Crystal record: CuBiC2O6 (R-3)

The starting structure is that of FeCO3 (R-3c), with Fe replaced by equal parts of Cu and Bi in one ordered arrangement.

The geometry is from PBEsol (VASP, 520 eV cutoff) under symmetry constraints. Single-point runs followed with G0W0@PBE (VASP) and local-orbital PBE+U+D3 (SIESTA; U = 4.5 eV on Cu 3d).

Computing times, on virtual CPUs of a shared server
Method | k-points | One run
PBEsol (VASP) | 7×7×7 | not given
PBE+U+D3 (SIESTA) | 7×7×7 | 2.7 min on 4 CPUs
r2SCAN (VASP) | 7×7×7 | not given
G0W0@PBE (VASP) | 3×3×3 | not given
One run is the wall time to compute the 10-atom cell from scratch, at fixed geometry with those k-points, plus any analysis of its bands, orbitals and charges, which differs between methods.

A machine-learned potential finds that this structure, once disturbed, distorts and gains at least 33 meV per atom. The G0W0@PBE k-mesh misses a band edge, which was reached by a step of 0.26 eV along the PBEsol bands. Spin-orbit coupling is left out of the properties listed below, though the crystal holds Bi. The formation energy's elemental references include diamond-cubic C.

The crystal is trigonal (R-3). Its primitive cell in fractional coordinates:
a, b, c = 6.105, 6.105, 6.105 Å; α, β, γ = 47.7°, 47.7°, 47.7°
C 0.7479 0.7479 0.7479
C 0.2521 0.2521 0.2521
O 0.9942 0.7793 0.4706
O 0.4706 0.9942 0.7793
O 0.2207 0.5294 0.0058
O 0.7793 0.4706 0.9942
O 0.0058 0.2207 0.5294
O 0.5294 0.0058 0.2207
Cu 0 0 0
Bi 0.5 0.5 0.5

At 0 K, the machine-learned potential SevenNet-0 finds it unstable against strain.

Property | Method and value
Band gap (eV) | PBEsol gives 1.06, G0W0@PBE gives 1.99, PBE+U+D3 gives 1.67
Formation energy (eV/atom) | PBEsol gives −1.199
Volume per atom (Å³) | PBEsol gives 11.40
Harmonic-mean electron mass (m_e) | PBEsol gives 1.513
Harmonic-mean hole mass (m_e) | PBE+U+D3 gives 2.87

In PBEsol the gap is direct; the valence edge is mainly Cu d; the conduction edge is mainly Bi p and O p.